Relaxed structures: AlB2N3

In AlB2N3, one N atom in 36 (site 4 of 6) was replaced by C, S or Sb. All runs used one cell of 72 atoms, in which the atoms and the lattice relaxed.

AlB2N3 (Pm), relaxed in r2SCAN:
{"group": "Pm", "cell": {"a": 4.815, "b": 2.731, "c": 6.693, "beta": 90.36}, "sites": [["Al", "1a", 0.0095, 0, 0.9859], ["Al", "1b", 0.8276, 0.5, 0.3446], ["B", "1a", 0.3457, 0, 0.3398], ["B", "1a", 0.6495, 0, 0.6701], ["B", "1b", 0.1717, 0.5, 0.6494], ["B", "1b", 0.5053, 0.5, 0.0055], ["N", "1a", 0.004, 0, 0.714], ["N", "1a", 0.3609, 0, 0.0965], ["N", "1a", 0.6301, 0, 0.4439], ["N", "1b", 0.1965, 0.5, 0.4164], ["N", "1b", 0.4936, 0.5, 0.7593], ["N", "1b", 0.8057, 0.5, 0.0747]]}

AlB2N3 (Pm), relaxed in PBEsol:
{"group": "Pm", "cell": {"a": 4.818, "b": 2.725, "c": 6.689, "beta": 90.33}, "sites": [["Al", "1a", 0.0106, 0, 0.9855], ["Al", "1b", 0.8285, 0.5, 0.3449], ["B", "1a", 0.3458, 0, 0.3395], ["B", "1a", 0.6493, 0, 0.6712], ["B", "1b", 0.1718, 0.5, 0.6492], ["B", "1b", 0.5041, 0.5, 0.0054], ["N", "1a", 0.0034, 0, 0.7123], ["N", "1a", 0.3622, 0, 0.097], ["N", "1a", 0.6288, 0, 0.445], ["N", "1b", 0.1984, 0.5, 0.416], ["N", "1b", 0.4928, 0.5, 0.76], ["N", "1b", 0.8043, 0.5, 0.0742]]}

AlB2N3 (Pm), relaxed in r2SCAN+D3(BJ)-ATM:
{"group": "Pm", "cell": {"a": 4.807, "b": 2.725, "c": 6.681, "beta": 90.35}, "sites": [["Al", "1a", 0.0096, 0, 0.9859], ["Al", "1b", 0.8278, 0.5, 0.3446], ["B", "1a", 0.3456, 0, 0.3397], ["B", "1a", 0.6495, 0, 0.6703], ["B", "1b", 0.1718, 0.5, 0.6494], ["B", "1b", 0.5051, 0.5, 0.0055], ["N", "1a", 0.0039, 0, 0.7139], ["N", "1a", 0.3609, 0, 0.0965], ["N", "1a", 0.6301, 0, 0.4439], ["N", "1b", 0.1966, 0.5, 0.4163], ["N", "1b", 0.4935, 0.5, 0.7594], ["N", "1b", 0.8057, 0.5, 0.0747]]}
